Relaxed structures: NbWS2Se2

The amount of P in NbWS2Se2 was varied, by putting it in place of one S atom in cells of 24 and 12 atoms. In each cell the atoms and the lattice relaxed.

P substituting for S in NbWS2Se2 (P-6m2), 12.5% P, relaxed in PBE+D3(BJ) (VASP):
{"group": "P3m1", "cell": {"a": 6.564, "c": 12.259}, "sites": [["Nb", "1a", 0, 0, 0.9996], ["Nb", "3d", 0.0015, 0.5007, 0.0014], ["P", "1a", 0, 0, 0.3727], ["S", "1a", 0, 0, 0.6233], ["S", "3d", 0.0009, 0.5005, 0.3752], ["S", "3d", 0.5014, 0.0028, 0.6234], ["Se", "1c", "2/3", "1/3", 0.1423], ["Se", "1c", "2/3", "1/3", 0.8604], ["Se", "3d", 0.1652, 0.3304, 0.143], ["Se", "3d", 0.167, 0.334, 0.859], ["W", "1c", "2/3", "1/3", 0.4987], ["W", "3d", 0.1666, 0.3331, 0.4991]]}

P substituting for S in NbWS2Se2 (P-6m2), 25% P, relaxed in PBE+D3(BJ) (VASP):
12
Lattice="3.294 0.0051 0.0435 -1.6426 2.845 0 0.3205 0.1851 23.9189" pbc="T T T"
Nb -0.234 1.301 0.235
Se 1.35 0.319 1.997
P -1.309 2.577 4.239
W 0.312 1.616 5.738
S 1.939 2.556 7.3
Se 0.25 1.581 10.154
Nb 1.875 2.519 11.91
Se 0.205 1.555 13.619
S 1.809 2.481 16.592
W 0.141 1.518 18.094
S 1.769 2.457 19.643
Se 1.75 0.55 22.439
